P8SeS5 (C2/m)

This crystal was derived from Bi4Se3 (R-3m) by replacing 83.3% of the Se by S in an ordered pattern, then replacing Bi by P.

Method
r2SCAN+D3(BJ): meta-GGA DFT (VASP), gave the structure
rev-vdW-DF2: plane-wave DFT (VASP), relaxed for itself

Computing times, on virtual CPUs of a shared Intel Xeon server
Method | k-points | One run
r2SCAN+D3(BJ) (VASP) | 8×5×8 | 3.5 min on 6 CPUs
rev-vdW-DF2 (VASP) | 8×5×8 | 2.7 min on 4 CPUs
mBEEF (VASP) | 8×5×8 | 8.7 min on 2 CPUs
HSE06+D3(BJ) (VASP) | 5×3×5 | 25 min on 16 CPUs
One run is the wall time to compute the 14-atom cell from scratch, at fixed geometry with those k-points, plus any analysis of its bands, orbitals and charges, which differs between methods.

A machine-learned potential finds that this structure, once disturbed, distorts and gains at least 58 meV per atom. The formation energy's elemental references include orthorhombic P and the S8 molecule. The density of states is a broadened average over interpolated bands, and can be 20% or more from the value at the Fermi level itself.

Structure
The crystal is monoclinic (C2/m). Its primitive cell in POSCAR format:
P8SeS5
1.0
1.6869 2.9218 0
5.1517 -2.9743 -0.0647
-1.5844 -1.0331 -13.2315
S Se P
5 1 8
Direct
0 0 0
0.8922 0.3057 0.7844
0.3809 0.7812 0.7618
0.1078 0.6943 0.2156
0.6191 0.2188 0.2382
0.5 0.5 0
0.7727 0.9243 0.5453
0.2719 0.4196 0.5438
0.2273 0.0757 0.4547
0.7281 0.5804 0.4562
0.5552 0.8424 0.1104
0.0715 0.3521 0.143
0.4448 0.1576 0.8896
0.9285 0.6479 0.857

Properties
Property | r2SCAN+D3(BJ) | rev-vdW-DF2
Formation energy (eV/atom) | 0.078 | 0.009
Volume per atom (Å³) | 18.98 | 18.82
Density of states within 0.4 eV of E_F (states/eV per atom) | 0.14 | 0.15

It has no band gap in r2SCAN+D3(BJ), and the states at the Fermi level are mainly P p and S p.

Stability
In r2SCAN+D3(BJ) it is unstable against its elements.